Trigonal Hf3Ti2Se9Te from first principles

The starting structure is that of HfSe2 (P-3m1), with 1/10 of the Se replaced by Te and 2/5 of the Hf replaced by Ti in one ordered arrangement.

We optimised the atoms and lattice with plane-wave r2SCAN+D3(BJ) in VASP, keeping the symmetry. We then ran the hybrid HSE06+D3(BJ) (VASP) on the result. For comparison we relaxed it with rev-vdW-DF2 (VASP).

Computing times, on virtual CPUs of a shared Intel Xeon server
Method | k-points | One run
r2SCAN+D3(BJ) (VASP) | 10×10×1 | not given
r2SCAN+D3(BJ) (GPAW) | 10×10×1 | 3.6 min on 8 CPUs
rev-vdW-DF2 (VASP) | 10×10×1 | not given
OFR2 (VASP) | 10×10×1 | not given
HSE06+D3(BJ) (VASP) | 10×10×1 | not given
One run is the wall time to compute the 15-atom cell from scratch, at fixed geometry with those k-points, plus any analysis of its bands, orbitals and charges, which differs between methods. HSE06+D3(BJ) (VASP) takes its exact exchange from every second k-point along each axis.

HSE06+D3(BJ) tends to make a metal's bands too wide and its moments too large, so a GGA is often nearer to measurement. The density of states is a broadened average over interpolated bands, and can be 20% or more from the value at the Fermi level itself. The k-mesh alone can make changes of about 3% in the density of states, so its trend here is hardly resolved. A review of the runs doubts the density of states, as the average over energy may be far from the value at the Fermi level itself, and can even change the other way.

The crystal is trigonal (P3m1). Its primitive cell in extended XYZ format, in Å:
15
Lattice="1.8464 0 3.198 1.8464 0 -3.198 0 30.9826 0" pbc="T T T"
Ti 0 30.594 0
Ti 0 24.774 0
Se 1.846 4.67 1.066
Se 1.846 10.902 1.066
Se 1.846 7.823 -1.066
Se 1.846 17.132 1.066
Se 1.846 14.053 -1.066
Se 1.846 23.32 1.066
Se 1.846 20.283 -1.066
Se 1.846 29.223 1.066
Se 1.846 26.236 -1.066
Te 1.846 1.416 -1.066
Hf 0 6.248 0
Hf 0 12.479 0
Hf 0 18.708 0

Method | Formation energy (eV/atom) | Volume per atom (Å³) | Density of states within 0.4 eV of E_F (states/eV per atom)
r2SCAN+D3(BJ) | −1.406 | 24.39 | 0.21
HSE06+D3(BJ) | n/a | n/a | 0.16
rev-vdW-DF2 | −1.218 | 24.09 | 0.27

It has no band gap in r2SCAN+D3(BJ), and the states at the Fermi level are mainly Ti d. It has none in HSE06+D3(BJ) either.